Relaxed structures: Ge3N4

In Ge3N4, every Ge atom was replaced by Si or Hf. Each began in the structure of Ge3N4, and the atoms and the lattice relaxed within its symmetry.

Si3N4 (I-43d), held on the lattice of Ge3N4, relaxed in PBEsol (VASP):
{"group": "I-43d", "cell": {"a": 6.808}, "sites": [["N", "16c", 0.0355, 0.0355, 0.0355], ["Si", "12b", 0, 0.25, 0.875]]}
